Computed properties of Pd6Ge2Si (P-62m)

The starting structure is that of Pd2Ge (P-62m), with 1/3 of the Ge replaced by Si in one ordered arrangement.

Structure relaxed by PBE in the program Quantum ESPRESSO. Relaxed separately: the machine-learned potential MACE-MPA-0.

Computing times, on virtual CPUs of a shared server
Method | k-points | One run
PBE (Quantum ESPRESSO) | 5×5×9 | 1.7 min on 4 CPUs
MACE-MPA-0 | n/a | under 1 s on 1 CPU
One run is the wall time to compute the 9-atom cell from scratch, at fixed geometry with those k-points, plus any analysis of its bands, orbitals and charges, which differs between methods.

The density of states is a broadened average over interpolated bands, and can be 20% or more from the value at the Fermi level itself.

The crystal is hexagonal (P-62m). Its primitive cell in extended XYZ format, in Å:
9
Lattice="6.7001 0 0 -3.3501 5.8025 0 0 0 3.4881" pbc="T T T"
Si 0 0 1.744
Ge 3.35 1.934 0
Ge 0 3.868 0
Pd 4.08 0 1.744
Pd 1.31 2.269 1.744
Pd -2.04 3.534 1.744
Pd -0.864 1.497 0
Pd 2.486 4.306 0
Pd 1.728 0 0

Formation energy (eV/atom): PBE gives −0.601, MACE-MPA-0 gives −0.614
Volume per atom (Å³): PBE gives 15.07, MACE-MPA-0 gives 15.09
Bulk modulus (GPa): MACE-MPA-0 gives 160
Density of states at E_F (states/eV per atom): PBE gives 0.26
Highest phonon at Γ (cm⁻¹): MACE-MPA-0 gives 337

It has no band gap in PBE.

At 0 K, PBE in the program VASP finds no imaginary vibration at the zone centre.